Relaxed structures: Si3C5

In Si3C5, one Si atom in 12 was replaced by B or N. All runs used one cell of 32 atoms, in which the atoms and the lattice relaxed.

B substituting for Si in Si3C5 (P-43m), 1 in 12, relaxed in PBE (GPAW):
{"group": "I-42m", "cell": {"a": 8.331, "c": 8.366}, "sites": [["B", "2b", 0, 0, 0.5], ["C", "8i", 0.1257, 0.1257, 0.6058], ["C", "8i", 0.1378, 0.1378, 0.1136], ["C", "8i", 0.2465, 0.2465, 0.4984], ["C", "16j", 0.1362, 0.3631, 0.8848], ["Si", "2a", 0, 0, 0], ["Si", "4c", 0, 0.5, 0], ["Si", "16j", 0.0002, 0.2465, 0.7472]]}

N substituting for Si in Si3C5 (P-43m), 1 in 12, spin-polarized, relaxed in PBE (GPAW):
{"group": "I-42m", "cell": {"a": 8.3, "c": 8.372}, "sites": [["C", "8i", 0.1177, 0.1177, 0.6055], ["C", "8i", 0.1413, 0.1413, 0.1099], ["C", "8i", 0.2455, 0.2455, 0.4928], ["C", "16j", 0.1368, 0.3626, 0.8831], ["N", "2b", 0, 0, 0.5], ["Si", "2a", 0, 0, 0], ["Si", "4c", 0, 0.5, 0], ["Si", "16j", 0.004, 0.2467, 0.2495]]}
